Orthorhombic Mn2BiSb3O8 from first principles

The starting structure is that of FeSb2O4 (C2), with Fe replaced by Mn, and the Sb on one of its sites replaced by Bi.

VASP relaxed the atoms and the lattice in PBE+U, with PBE PAW potentials (O, Mn_pv, Sb, Bi), a 520 eV cutoff, Gaussian smearing of 0.05 eV, U = 3.9 eV on Mn d and 3×3×4 k-points along the computed cell's own vectors. r2SCAN was run once at that geometry, with no U, from the same starting spins. The spins are collinear and spin–orbit coupling is left out, so no moment has an orbital part. An atom's moment is the part within a sphere round it, so the atoms' moments needn't add up to the cell's. In a test, such moments on V to Ni lay typically 0.2 to 0.4 μB from measured ordered moments. In a test, a search of spin orders like the one below ended with antiparallel spins for three in four known antiferromagnets, and with parallel ones for seven in eight ferromagnets.

Computing times, on virtual CPUs of a shared Intel Xeon server
Method | k-points | Work | Runs | Total CPU time
PBE+U (VASP) | 3×3×4 | 1 cell of 28 atoms, relaxed | 6 | 3.5 h
r2SCAN (VASP) | 3×3×4 | 1 cell of 28 atoms, fixed geometry | 1 | 86 min
A total includes any relaxation, mostly from another method's geometry, and further runs for band edges, spin states, other properties or references, whose cells and meshes can differ.

The PBE+U formation energy is against the pure elements, each relaxed by the same method but with no U on Mn. It includes the fitted corrections of Wang et al. (2021) that the Materials Project uses: −0.687 eV for each O and −1.668 eV for each Mn. In a test on known compounds, such values lay typically 0.05 eV per atom from measured enthalpies, and over 0.18 in one case of ten. It doesn't show whether the crystal is stable against other compounds.

The crystal is orthorhombic (Ama2). Its 28-atom cell in fractional coordinates:
a, b, c = 8.872, 8.872, 6.203 Å; α, β, γ = 90°, 90°, 90.31°
O 0.3256 0.6744 0.5
O 0.1823 0.1791 0.0043
O 0.8209 0.8177 0.5043
O 0.3256 0.6744 0
O 0.1823 0.1791 0.4957
O 0.8209 0.8177 0.9957
O 0.6794 0.3206 0
O 0.6794 0.3206 0.5
O 0.8976 0.1431 0.25
O 0.6442 0.5952 0.75
O 0.4048 0.3558 0.25
O 0.8569 0.1024 0.75
O 0.0882 0.8579 0.25
O 0.3561 0.3976 0.75
O 0.6024 0.6439 0.25
O 0.1421 0.9118 0.75
Mn 0.9977 0.0023 0.5
Mn 0.4997 0.5003 0
Mn 0.4997 0.5003 0.5
Mn 0.9977 0.0023 0
Sb 0.8222 0.6712 0.25
Sb 0.3288 0.1778 0.75
Sb 0.1853 0.3313 0.25
Sb 0.8284 0.3209 0.75
Sb 0.6791 0.1716 0.25
Sb 0.6687 0.8147 0.75
Bi 0.1601 0.6761 0.75
Bi 0.3239 0.8399 0.25

Spin moments in μB, in the same order of atoms:
PBE+U: −0.01 −0.01 0.01 0.01 0.01 −0.01 0.01 −0.01 0.00 0.00 0.00 0.00 0.00 0.00 0.00 0.00 4.60 4.60 −4.60 −4.60 0.00 0.00 0.00 0.00 0.00 0.00 0.00 0.00
r2SCAN: −0.02 −0.02 0.02 0.02 0.02 −0.02 0.02 −0.02 0.00 0.00 0.00 0.00 0.00 0.00 0.00 0.00 4.51 4.51 −4.51 −4.51 0.00 0.00 0.00 0.00 0.00 0.00 0.00 0.00

Net spin moment of the 28-atom cell: PBE+U gives 0.00 μB, r2SCAN gives 0.00 μB
Formation energy: PBE+U gives −1.818 eV/atom
Volume: PBE+U gives 17.44 Å³ per atom

In PBE+U the state given has antiparallel spins that cancel, and a gap at the computed k-points. Its spins started with sizes of 5 μB on Mn. The crystal was first relaxed from a start with parallel spins, and two other patterns of signs were then tried at that geometry. The lower lay 15 meV per atom of Mn below the first state, so it was relaxed in its turn and is the one given. The first had parallel spins, with a net moment of 20.00 μB for this cell. An order that wasn't tried may lie lower. The relaxation kept the symmetry of the atoms and their starting spins. Any distortions of under 0.02 Å were then averaged out. The crystal started in the space group C2 and ended in Ama2. That change may belong to this one state at 0 K, and need not be seen in a sample.